Relaxed structures: CdO

The outermost plane of Cd on both faces of a (001) film of CdO was replaced by Mg, Mn or Cu. The film has 6 atoms in its cell. They relaxed, at the in-plane lattice that an earlier step gave it.

A (001) film of CdO, about 7 Å thick, relaxed in PBEsol (GPAW) (doubtful):
6
Lattice="3.3254 0 0 0 3.3254 0 0 0 17.7072" pbc="T T F"
O 0 0 6.516
Cd 1.663 1.663 6.537
Cd 0 0 8.854
O 1.663 1.663 8.854
O 0 0 11.192
Cd 1.663 1.663 11.17

A (001) film of CdO, about 7 Å thick, relaxed in PBE (CP2K):
6
Lattice="3.3254 0 0 0 3.3254 0 0 0 17.7072" pbc="T T F"
O 0 0 6.42
Cd 1.663 1.663 6.42
Cd 0 0 8.854
O 1.663 1.663 8.854
O 0 0 11.287
Cd 1.663 1.663 11.287

A (001) film of CdO, about 7 Å thick, with Mg for the outermost Cd, relaxed in PBEsol (GPAW):
6
Lattice="3.3254 0 0 0 3.3254 0 0 0 17.7048" pbc="T T F"
O 0 0 6.628
Mg 1.663 1.663 6.793
Cd 0 0 8.852
O 1.663 1.663 8.852
Mg 1.663 1.663 10.912
O 0 0 11.077

A (001) film of CdO, about 7 Å thick, with Mg for the outermost Cd, relaxed in PBE (CP2K):
6
Lattice="3.3254 0 0 0 3.3254 0 0 0 17.7048" pbc="T T F"
O 0 0 6.54
Mg 1.663 1.663 6.683
Cd 0 0 8.852
O 1.663 1.663 8.852
Mg 1.663 1.663 11.022
O 0 0 11.165

A (001) film of CdO, about 7 Å thick, with Mn for the outermost Cd, spin-polarized, relaxed in PBEsol (GPAW):
6
Lattice="3.3254 0 0 0 3.3254 0 0 0 17.7048" pbc="T T F"
O 0 0 6.602
Mn 1.663 1.663 6.71
Cd 0 0 8.852
O 1.663 1.663 8.852
Mn 1.663 1.663 10.994
O 0 0 11.103

A (001) film of CdO, about 7 Å thick, with Mn for the outermost Cd, spin-polarized, relaxed in PBE (CP2K):
6
Lattice="3.3254 0 0 0 3.3254 0 0 0 17.7048" pbc="T T F"
O 0 0 6.528
Mn 1.663 1.663 6.646
Cd 0 0 8.852
O 1.663 1.663 8.852
Mn 1.663 1.663 11.059
O 0 0 11.176

A (001) film of CdO, about 7 Å thick, with Cu for the outermost Cd, spin-polarized, relaxed in PBEsol (GPAW):
6
Lattice="3.3254 0 0 0 3.3254 0 0 0 17.7048" pbc="T T F"
O 0 0 6.676
Cu 1.663 1.663 6.786
Cd 0 0 8.852
O 1.663 1.663 8.852
Cu 1.663 1.663 10.919
O 0 0 11.029
